Relaxed structures: N

Hydrostatic pressure was applied to N. The atoms and the lattice relaxed at each pressure.

N (C2/c), relaxed in rVV10 (our DFT code):
{"group": "C2/c", "cell": {"a": 6.201, "b": 3.96, "c": 6.918, "beta": 110.46}, "sites": [["N", "8f", 0.2441, 0.1488, 0.9435]]}

N (C2/c), relaxed in HSE06+D3(BJ) (VASP) (doubtful: it relaxed to a cell whose proportions differ from the given one's by over 8%):
{"group": "C2/c", "cell": {"a": 6.199, "b": 4.173, "c": 6.739, "beta": 106.49}, "sites": [["N", "8f", 0.2372, 0.1439, 0.4493]]}

N (C2/c), at 2 GPa, relaxed in rVV10 (our DFT code) (doubtful):
{"group": "C2/c", "cell": {"a": 5.736, "b": 3.623, "c": 6.523, "beta": 111.26}, "sites": [["N", "8f", 0.2434, 0.1436, 0.9376]]}

N (C2/c), at 2 GPa, relaxed in PBEsol+D3(BJ) (VASP):
{"group": "C2/c", "cell": {"a": 5.767, "b": 3.574, "c": 6.54, "beta": 112.67}, "sites": [["N", "8f", 0.2452, 0.1427, 0.9371]]}

N (C2/c), at 2 GPa, relaxed in HSE06+D3(BJ) (VASP):
{"group": "C2/c", "cell": {"a": 5.774, "b": 3.678, "c": 6.534, "beta": 110.04}, "sites": [["N", "8f", 0.242, 0.1445, 0.9382]]}

N (C2/c), at 4 GPa, relaxed in rVV10 (our DFT code):
{"group": "C2/c", "cell": {"a": 5.549, "b": 3.482, "c": 6.363, "beta": 111.73}, "sites": [["N", "8f", 0.2434, 0.1414, 0.935]]}

N (C2/c), at 4 GPa, relaxed in PBEsol+D3(BJ) (VASP):
{"group": "C2/c", "cell": {"a": 5.574, "b": 3.408, "c": 6.38, "beta": 113.72}, "sites": [["N", "8f", 0.2463, 0.141, 0.9341]]}

N (C2/c), at 4 GPa, relaxed in HSE06+D3(BJ) (VASP):
{"group": "C2/c", "cell": {"a": 5.539, "b": 3.549, "c": 6.324, "beta": 109.76}, "sites": [["N", "8f", 0.2406, 0.1409, 0.9359]]}

N (C2/c), at 6 GPa, relaxed in rVV10 (our DFT code):
{"group": "C2/c", "cell": {"a": 5.426, "b": 3.39, "c": 6.254, "beta": 112.05}, "sites": [["N", "8f", 0.2435, 0.1399, 0.9333]]}

N (C2/c), at 6 GPa, relaxed in PBEsol+D3(BJ) (VASP):
{"group": "C2/c", "cell": {"a": 5.428, "b": 3.317, "c": 6.247, "beta": 114.0}, "sites": [["N", "8f", 0.2464, 0.1387, 0.9324]]}

N (C2/c), at 6 GPa, relaxed in HSE06+D3(BJ) (VASP):
{"group": "C2/c", "cell": {"a": 5.386, "b": 3.454, "c": 6.2, "beta": 109.78}, "sites": [["N", "8f", 0.2402, 0.1388, 0.9342]]}

N (C2/c), at 8 GPa, relaxed in rVV10 (our DFT code):
{"group": "C2/c", "cell": {"a": 5.323, "b": 3.327, "c": 6.161, "beta": 112.08}, "sites": [["N", "8f", 0.2431, 0.1382, 0.932]]}

N (C2/c), at 8 GPa, relaxed in PBEsol+D3(BJ) (VASP):
{"group": "C2/c", "cell": {"a": 5.312, "b": 3.254, "c": 6.139, "beta": 113.95}, "sites": [["N", "8f", 0.2455, 0.1362, 0.9311]]}

N (C2/c), at 8 GPa, relaxed in r2SCAN+D3(BJ) (VASP):
{"group": "C2/c", "cell": {"a": 5.224, "b": 3.35, "c": 6.104, "beta": 109.98}, "sites": [["N", "8f", 0.2403, 0.1369, 0.9318]]}

N (C2/c), at 8 GPa, relaxed in HSE06+D3(BJ) (VASP):
{"group": "C2/c", "cell": {"a": 5.292, "b": 3.372, "c": 6.127, "beta": 110.32}, "sites": [["N", "8f", 0.2408, 0.1379, 0.9325]]}
